Relaxed structures: V6PtAl

One point defect at a time was put into V6PtAl: Al-on-Pt antisite; C interstitial. The perfect cell has 32 atoms. Its lattice was held, and the atoms relaxed.

A neutral Al-on-Pt antisite in V6PtAl (Pm-3), 32-atom cell, relaxed in r2SCAN:
{"group": "Im-3", "cell": {"a": 9.555}, "sites": [["Al", "2a", 0, 0, 0], ["Al", "8c", 0.25, 0.25, 0.25], ["Pt", "6b", 0, 0, 0.5], ["V", "24g", 0, 0.2462, 0.1281], ["V", "24g", 0, 0.2516, 0.3774]]}

A neutral Al-on-Pt antisite in V6PtAl (Pm-3), 32-atom cell, relaxed in PBEsol:
{"group": "Im-3", "cell": {"a": 9.497}, "sites": [["Al", "2a", 0, 0, 0], ["Al", "8c", 0.25, 0.25, 0.25], ["Pt", "6b", 0, 0, 0.5], ["V", "24g", 0, 0.2472, 0.1275], ["V", "24g", 0, 0.2518, 0.3767]]}

A neutral C interstitial in V6PtAl (Pm-3), 32-atom cell, relaxed in r2SCAN:
33
Lattice="-4.7773 4.7773 4.7773 4.7773 -4.7773 4.7773 4.7773 4.7773 4.7773" pbc="T T T"
V 1.225 -0.067 2.32
V 0.067 2.364 3.574
V -2.058 3.718 4.601
V 2.375 -1.195 4.73
Pt -0.01 0.013 4.781
Pt 4.765 -0.047 4.783
V 2.352 1.184 4.8
V 2.423 3.559 4.833
Pt -4.744 4.755 4.779
V 4.851 -2.404 5.975
V 0 2.395 5.971
V 4.546 2.183 6.156
Al 2.437 -2.384 7.122
V 5.993 -0.06 7.19
V 1.211 0.001 7.154
V 3.589 0.003 7.16
Al 2.297 2.411 7.244
V -1.133 4.805 7.198
V 1.22 4.824 7.212
V 3.581 4.776 7.217
Al -2.323 7.153 7.217
V -0.029 2.36 8.391
V 0.092 7.175 8.414
V 4.759 2.389 8.475
V 7.255 1.183 9.543
V 2.361 6.024 9.549
Pt 4.911 0.064 9.582
V 2.453 1.272 9.612
V 2.381 3.61 9.628
C 1.233 7.843 10.275
V 4.802 2.405 10.77
V 3.61 4.806 11.929
Al 2.383 7.149 11.926

A neutral C interstitial in V6PtAl (Pm-3), 32-atom cell, relaxed in PBEsol:
33
Lattice="-4.7483 4.7483 4.7483 4.7483 -4.7483 4.7483 4.7483 4.7483 4.7483" pbc="T T T"
V 1.216 -0.074 2.301
V 0.06 2.352 3.555
V -2.037 3.702 4.566
V 2.362 -1.185 4.701
Pt -0.013 0.015 4.748
Pt -4.715 4.722 4.75
Pt 4.739 -0.048 4.755
V 2.342 1.174 4.771
V 2.407 3.532 4.806
V 4.826 -2.388 5.947
V 0 2.38 5.927
V 4.511 2.163 6.123
Al 2.422 -2.368 7.077
V 5.964 -0.061 7.143
V 1.199 0 7.108
V 3.568 0.009 7.122
Al 2.277 2.396 7.202
V 3.554 4.746 7.17
V -1.123 4.77 7.152
V 1.216 4.794 7.175
Al -2.306 7.104 7.179
V -0.037 2.345 8.338
V 4.733 2.378 8.417
V 0.102 7.134 8.365
Pt 4.887 0.067 9.523
V 7.215 1.185 9.481
V 2.336 5.995 9.494
V 2.431 1.264 9.555
V 2.372 3.577 9.578
C 1.223 7.801 10.21
V 4.771 2.389 10.704
V 3.586 4.775 11.857
Al 2.369 7.107 11.854
